Relaxed structures: SnSi3C2Ge2

In SnSi3C2Ge2, a fraction x of the Sn atoms was replaced by Pb. Every composition used one cell of 16 atoms with 2 of these sites, and the atoms and the lattice relaxed.

SnSi3C2Ge2 (Fmm2), relaxed in r2SCAN (VASP) (doubtful: the k-mesh, or the interpolation on it, may be too coarse):
{"group": "Fmm2", "cell": {"a": 6.385, "b": 7.755, "c": 10.61}, "sites": [["C", "8c", 0, 0.2129, 0.0064], ["Ge", "8d", 0.2136, 0, 0.7281], ["Si", "4a", 0, 0, 0.9209], ["Si", "8b", 0.25, 0.25, 0.0993], ["Sn", "4a", 0, 0, 0.4115]]}

SnSi3C2Ge2 (Fmm2), relaxed in PBEsol (VASP) (doubtful: the k-mesh, or the interpolation on it, may be too coarse):
{"group": "Fmm2", "cell": {"a": 6.357, "b": 7.75, "c": 10.588}, "sites": [["C", "8c", 0, 0.2142, 0.0053], ["Ge", "8d", 0.2155, 0, 0.728], ["Si", "4a", 0, 0, 0.9209], ["Si", "8b", 0.25, 0.25, 0.099], ["Sn", "4a", 0, 0, 0.4144]]}

SnPbSi6C4Ge4 (Amm2), relaxed in PBEsol (VASP) (doubtful: the k-mesh, or the interpolation on it, may be too coarse):
{"group": "Amm2", "cell": {"a": 6.397, "b": 7.816, "c": 10.651}, "sites": [["C", "4d", 0, 0.2119, 0.9946], ["C", "4e", 0.5, 0.2064, 0.4883], ["Ge", "4c", 0.2009, 0, 0.2775], ["Ge", "4c", 0.2873, 0, 0.7713], ["Pb", "2b", 0.5, 0, 0.0913], ["Si", "2a", 0, 0, 0.08], ["Si", "2b", 0.5, 0, 0.5755], ["Si", "8f", 0.2497, 0.2499, 0.4009], ["Sn", "2a", 0, 0, 0.5862]]}

PbSi3C2Ge2 (Fmm2), relaxed in r2SCAN (VASP) (doubtful: the k-mesh, or the interpolation on it, may be too coarse):
{"group": "Fmm2", "cell": {"a": 6.461, "b": 7.879, "c": 10.777}, "sites": [["C", "8c", 0, 0.2033, 0.0126], ["Ge", "8d", 0.1958, 0, 0.7232], ["Pb", "4a", 0, 0, 0.4059], ["Si", "4a", 0, 0, 0.9239], ["Si", "8b", 0.25, 0.25, 0.0993]]}

PbSi3C2Ge2 (Fmm2), relaxed in PBEsol (VASP) (doubtful: the k-mesh, or the interpolation on it, may be too coarse):
{"group": "Fmm2", "cell": {"a": 6.367, "b": 7.995, "c": 10.714}, "sites": [["C", "8c", 0, 0.2019, 0.0109], ["Ge", "8d", 0.1999, 0, 0.7208], ["Pb", "4a", 0, 0, 0.4149], ["Si", "4a", 0, 0, 0.9258], ["Si", "8b", 0.25, 0.25, 0.098]]}
